Trigonal TaTi7N4 from first principles

This crystal was built from TaNb7N4 (P3m1; itself made from Nb2N by substitution) by replacing Nb by Ti.

The geometry is from r2SCAN (our DFT code, 500 eV cutoff) under symmetry constraints. Values from the hybrid HSE06 (our DFT code), PBEsol (our DFT code) and the machine-learned potential MACE-MPA-0 follow a separate relaxation.

Computing times, on virtual CPUs of a shared AMD EPYC server
Method | k-points | One run
r2SCAN (our DFT code) | 12×12×2 | 88 s on 1 CPU
r2SCAN (VASP) | 12×12×2 | not given
PBEsol (our DFT code) | 12×12×2 | 50 s on 1 CPU
r2SCAN+SOC (our DFT code) | 12×12×2 | 84 s on 2 CPUs
mBEEF (VASP) | 12×12×2 | not given
HSE06 (our DFT code) | 11×11×2 | 82 s on 6 CPUs
HSE12s (our DFT code) | 11×11×2 | 2.4 min on 6 CPUs
MACE-MPA-0 | n/a | under 1 s on 1 CPU
One run is the wall time to compute the 12-atom cell from scratch, at fixed geometry with those k-points, plus any analysis of its bands, orbitals and charges, which differs between methods.

HSE06 tends to make a metal's bands too wide and its moments too large, so a GGA is often nearer to measurement. The density of states is a broadened average over interpolated bands, and can be 20% or more from the value at the Fermi level itself.

Trigonal, P3m1 (No. 156), with a = 3.002 Å, c = 19.169 Å
N 1a (0, 0, 0.1244), 1a (0, 0, 0.3717), 1a (0, 0, 0.6261), 1a (0, 0, 0.8753)
Ti 1c (2/3, 1/3, 0.0632), 1b (1/3, 2/3, 0.1853), 1c (2/3, 1/3, 0.3110), 1c (2/3, 1/3, 0.5651), 1b (1/3, 2/3, 0.6879), 1c (2/3, 1/3, 0.8141), 1b (1/3, 2/3, 0.9363)
Ta 1b (1/3, 2/3, 0.4397)

Formation energy (eV/atom): r2SCAN gives −1.395, HSE06 gives −1.365, PBEsol gives −1.374, MACE-MPA-0 gives −1.288
Volume per atom (Å³): r2SCAN gives 12.47, HSE06 gives 12.30, PBEsol gives 12.23, MACE-MPA-0 gives 12.49
Bulk modulus (GPa): MACE-MPA-0 gives 189
Density of states within 0.4 eV of E_F (states/eV per atom): r2SCAN gives 0.65, HSE06 gives 0.48, PBEsol gives 0.72

It has no band gap in r2SCAN, and the states at the Fermi level are mainly Ti d. It has none in HSE06 or HSE12s either.

At 0 K, MACE-MPA-0 finds no imaginary vibration in a supercell of 48 atoms.